Ca2AgMg (P21/m)

This crystal was derived from Sr2AgAl (P21/m) by replacing Al by Mg, then replacing Sr by Ca.

How was it computed?
Structure relaxed by r2SCAN in our DFT code. Relaxed separately: the hybrid HSE06 (our DFT code), PBEsol (our DFT code) and the machine-learned potential PET-MAD-S 1.6.

Computing times, on virtual CPUs of a shared AMD EPYC server
Method | k-points | One run
r2SCAN (our DFT code) | 7×9×5 | 1.7 min on 1 CPU
r2SCAN (GPAW) | 7×9×5 | not given
PBEsol (our DFT code) | 7×9×5 | 69 s on 1 CPU
v2-sregTM (VASP) | 7×9×5 | not given
r2SCAN+D3(BJ) (our DFT code) | 7×9×5 | 67 s on 1 CPU
HSE06 (our DFT code) | 7×9×5 | 49 s on 12 CPUs
PET-MAD-S 1.6 | n/a | under 1 s on 1 CPU
One run is the wall time to compute the 8-atom cell from scratch, at fixed geometry with those k-points, plus any analysis of its bands, orbitals and charges, which differs between methods.

The cell's proportions changed by 34% as it relaxed. HSE06 tends to make a metal's bands too wide and its moments too large, so a GGA is often nearer to measurement. The density of states is a broadened average over interpolated bands, and can be 20% or more from the value at the Fermi level itself. The k-mesh alone can make changes of about 3% in the density of states, so its trend here is hardly resolved.

Where are the atoms?
The crystal is monoclinic (P21/m). Its primitive cell in fractional coordinates:
a, b, c = 6.494, 4.98, 8.08 Å; α, β, γ = 90°, 116.95°, 90°
Mg 0.0908 0.75 0.7184
Mg 0.9092 0.25 0.2816
Ca 0.2736 0.75 0.4028
Ca 0.7264 0.25 0.5972
Ca 0.6856 0.75 0.9359
Ca 0.3144 0.25 0.0641
Ag 0.717 0.75 0.3344
Ag 0.283 0.25 0.6656

What is known of its stability?
At 0 K, PET-MAD-S 1.6 finds no imaginary vibration in a supercell of 64 atoms.

What does the calculation predict?
Formation energy (eV/atom): r2SCAN gives −0.166, HSE06 gives −0.160, PBEsol gives −0.180, PET-MAD-S 1.6 gives −0.169
Volume per atom (Å³): r2SCAN gives 29.12, HSE06 gives 29.97, PBEsol gives 28.02, PET-MAD-S 1.6 gives 29.06
Bulk modulus (GPa): PET-MAD-S 1.6 gives 30
Density of states within 0.4 eV of E_F (states/eV per atom): r2SCAN gives 0.71, HSE06 gives 0.62, PBEsol gives 0.77

It has no band gap in r2SCAN. It has none in HSE06 either.